Relaxed structures: Cs2RbI3

Films of Cs2RbI3 with (110) faces were cut to different thicknesses. Each has the bulk's composition, and bare surfaces. Indices refer to the conventional cell of the ordered crystal (I4/mmm). On the cubic axes of the simpler crystal in which Rb and Cs aren't told apart, (110) is of the type {100}. The in-plane lattice was held at the bulk's, and all atoms relaxed.

The (110) surface of Cs2RbI3 (I4/mmm), 3.8 Å film, relaxed in PBEsol (GPAW):
6
Lattice="11.901 0 0 -2.3924 7.1568 0 0 0 13" pbc="T T F"
I 0 0 6.5
Cs 3.574 1.195 6.5
I 7.23 2.417 6.5
Rb -1.196 3.578 6.5
I 2.279 4.74 6.5
Cs 5.935 5.962 6.5

The (110) surface of Cs2RbI3 (I4/mmm), 7.5 Å film, relaxed in PBEsol (GPAW):
12
Lattice="11.901 0 0 -2.3924 7.1568 0 0 0 16.7747" pbc="T T F"
I 0 0 6.521
Cs 3.578 1.196 6.508
I 7.221 2.414 6.501
I 2.287 4.743 6.501
Cs 5.931 5.961 6.508
Rb -1.196 3.578 6.673
Rb 0 0 10.101
I 3.483 1.164 10.274
Cs 7.127 2.383 10.267
I -1.196 3.578 10.253
Cs 2.381 4.774 10.267
I 6.025 5.992 10.274

The (110) surface of Cs2RbI3 (I4/mmm), 11.3 Å film, relaxed in PBEsol (GPAW):
18
Lattice="11.901 0 0 -2.3924 7.1568 0 0 0 20.5494" pbc="T T F"
Cs 3.572 1.194 6.493
I 7.224 2.415 6.46
I 2.285 4.742 6.46
Cs 5.937 5.963 6.493
I 0 0 6.631
Rb -1.196 3.578 6.681
Rb 0 0 10.275
I 3.5 1.17 10.275
Cs 7.127 2.383 10.275
I -1.196 3.578 10.275
Cs 2.381 4.774 10.275
I 6.009 5.987 10.275
I 0 0 13.918
Rb -1.196 3.578 13.868
Cs 3.572 1.194 14.057
I 7.224 2.415 14.089
I 2.285 4.742 14.089
Cs 5.937 5.963 14.057

The (110) surface of Cs2RbI3 (I4/mmm), 15.1 Å film, relaxed in PBEsol (GPAW):
24
Lattice="11.901 0 0 -2.3924 7.1568 0 0 0 24.3241" pbc="T T F"
Cs 3.57 1.193 6.476
I 7.228 2.416 6.455
I 2.281 4.741 6.455
Cs 5.939 5.963 6.476
I 0 0 6.667
Rb -1.196 3.578 6.747
I 3.497 1.169 10.248
I 6.011 5.988 10.248
Rb 0 0 10.298
Cs 7.128 2.383 10.258
Cs 2.38 4.774 10.258
I -1.196 3.578 10.354
I 0 0 13.97
Rb -1.196 3.578 14.026
Cs 3.576 1.196 14.067
I 7.208 2.409 14.076
I 2.301 4.747 14.076
Cs 5.932 5.961 14.067
Rb 0 0 17.577
I -1.196 3.578 17.658
Cs 7.135 2.385 17.848
Cs 2.374 4.772 17.848
I 3.477 1.162 17.869
I 6.032 5.995 17.869
